Crystal record: B2Al3N3P2 (R3m)

This crystal was built from Ga2Al3N3P2 (R3m; itself made from AlN by substitution) by replacing Ga by B.

The geometry is from r2SCAN (VASP, 520 eV cutoff) under symmetry constraints. Values from PBEsol (VASP) and the machine-learned potential SevenNet-0 follow a separate relaxation.

Computing times, on virtual CPUs of a shared AMD EPYC server
Method | k-points | One run
r2SCAN (VASP) | 10×10×10 | 3.8 min on 2 CPUs
PBEsol (VASP) | 10×10×10 | 2.8 min on 1 CPU
SCAN (VASP) | 10×10×10 | 7.1 min on 2 CPUs
MS0 (VASP) | 10×10×10 | 3.5 min on 2 CPUs
SevenNet-0 | n/a | under 1 s on 1 CPU
One run is the wall time to compute the 10-atom cell from scratch, at fixed geometry with those k-points, plus any analysis of its bands, orbitals and charges, which differs between methods.

A machine-learned potential finds that this structure, once disturbed, distorts and gains at least 110 meV per atom. The formation energy's elemental references include orthorhombic P. Optical values are for the mean permittivity over polarisations, from direct transitions, broadened by 0.1 eV or more, and lack excitons, local fields and phonons. They have a k-mesh of their own (14×14×14), which can leave them a few per cent off. Free electrons have Gaussian fillings of 0.2 eV here, and an assumed damping of 0.1 eV. In tests on transparent crystals, the index at 589 nm was typically 11% too high in PBEsol and 6% too high in r2SCAN. In tests on known metals, the reflectance of orange or red light was typically 5 points off, but up to 30 in coloured ones such as copper and gold. In tests on known crystals, the index and extinction at 193 nm were typically 0.1 off, and at times 0.6. The density of states is a broadened average over interpolated bands, and can be 20% or more from the value at the Fermi level itself.

Property | r2SCAN | PBEsol | SevenNet-0
Formation energy (eV/atom) | −0.619 | −0.558 | −0.564
Volume per atom (Å³) | 11.36 | 11.17 | 10.99
Reflectance at 589 nm (%) | 13.2 | 14.8 | n/a
Refractive index at 589 nm | 2.10 | 2.00 | n/a
Extinction coefficient at 193 nm | 1.85 | 1.95 | n/a
Density of states at E_F (states/eV per atom) | 0.09 | 0.15 | n/a

It has no band gap in r2SCAN.

At 0 K, SevenNet-0 finds it unstable against strain.

data_B2Al3N3P2
_symmetry_space_group_name_H-M 'R3m'
_symmetry_Int_Tables_number 160
_cell_length_a 3.133
_cell_length_b 3.133
_cell_length_c 40.072
_cell_angle_alpha 90
_cell_angle_beta 90
_cell_angle_gamma 120
loop_
_atom_site_label
_atom_site_fract_x
_atom_site_fract_y
_atom_site_fract_z
N1 0 0 0.0471
N2 0 0 0.8524
N3 0 0 0.2482
Al1 0 0 0.8058
Al2 0 0 0.2012
Al3 0 0 0.5972
P1 0 0 0.4412
P2 0 0 0.6563
B1 0 0 0.0077
B2 0 0 0.3929